Relaxed structures: Pb3SSeTe

One point defect at a time was put into Pb3SSeTe: Pb-on-Se antisite; Se-on-Pb antisite (next to 3 S and 3 Se); Cu interstitial. The perfect cell has 24 atoms. Its lattice was held, and the atoms relaxed.

A neutral Se-on-Pb antisite (next to 3 S and 3 Se) in Pb3SSeTe (P3m1), 24-atom cell, relaxed in r2SCAN:
{"group": "P3m1", "cell": {"a": 8.808, "c": 10.778}, "sites": [["Pb", "1b", "1/3", "2/3", 0.688], ["Pb", "1c", "2/3", "1/3", 0.3233], ["Pb", "3d", 0.0075, 0.5038, 0.984], ["Pb", "3d", 0.1685, 0.337, 0.3262], ["Pb", "3d", 0.3243, 0.1622, 0.6993], ["S", "1c", "2/3", "1/3", 0.8291], ["S", "3d", 0.1736, 0.3472, 0.825], ["Se", "1a", 0, 0, 0.111], ["Se", "1b", "1/3", "2/3", 0.1489], ["Se", "3d", 0.339, 0.1695, 0.1394], ["Te", "1a", 0, 0, 0.5011], ["Te", "3d", 0.5034, 0.0069, 0.4925]]}

A neutral Se-on-Pb antisite (next to 3 S and 3 Se) in Pb3SSeTe (P3m1), 24-atom cell, relaxed in PBEsol:
{"group": "P3m1", "cell": {"a": 8.692, "c": 10.646}, "sites": [["Pb", "1b", "1/3", "2/3", 0.688], ["Pb", "1c", "2/3", "1/3", 0.3225], ["Pb", "3d", 0.0062, 0.5031, 0.9822], ["Pb", "3d", 0.1686, 0.3372, 0.3236], ["Pb", "3d", 0.3243, 0.1622, 0.6973], ["S", "1c", "2/3", "1/3", 0.8298], ["S", "3d", 0.1724, 0.3448, 0.8269], ["Se", "1a", 0, 0, 0.112], ["Se", "1b", "1/3", "2/3", 0.1488], ["Se", "3d", 0.3415, 0.1708, 0.1416], ["Te", "1a", 0, 0, 0.5003], ["Te", "3d", 0.5031, 0.0061, 0.4946]]}

A neutral Cu interstitial in Pb3SSeTe (P3m1), 24-atom cell, relaxed in r2SCAN:
{"group": "P3m1", "cell": {"a": 8.808, "c": 10.778}, "sites": [["Cu", "1a", 0, 0, 0.4208], ["Pb", "1a", 0, 0, 0.7058], ["Pb", "1b", "1/3", "2/3", 0.3143], ["Pb", "1c", "2/3", "1/3", 0.9869], ["Pb", "3d", 0.1686, 0.3373, 0.9906], ["Pb", "3d", 0.354, 0.177, 0.3102], ["Pb", "3d", 0.5016, 0.0032, 0.69], ["S", "1b", "1/3", "2/3", 0.8485], ["S", "3d", 0.342, 0.171, 0.8392], ["Se", "1a", 0, 0, 0.1741], ["Se", "3d", 0.0078, 0.5039, 0.1507], ["Te", "1c", "2/3", "1/3", 0.5124], ["Te", "3d", 0.1644, 0.3287, 0.5018]]}

A neutral Cu interstitial in Pb3SSeTe (P3m1), 24-atom cell, relaxed in PBEsol:
{"group": "P3m1", "cell": {"a": 8.692, "c": 10.646}, "sites": [["Cu", "1a", 0, 0, 0.4171], ["Pb", "1a", 0, 0, 0.7035], ["Pb", "1b", "1/3", "2/3", 0.3134], ["Pb", "1c", "2/3", "1/3", 0.9881], ["Pb", "3d", 0.1664, 0.3328, 0.9906], ["Pb", "3d", 0.3567, 0.1784, 0.3115], ["Pb", "3d", 0.5001, 0.0002, 0.6921], ["S", "1b", "1/3", "2/3", 0.8469], ["S", "3d", 0.3399, 0.17, 0.8395], ["Se", "1a", 0, 0, 0.1718], ["Se", "3d", 0.0067, 0.5034, 0.1498], ["Te", "1c", "2/3", "1/3", 0.5137], ["Te", "3d", 0.1652, 0.3303, 0.5016]]}
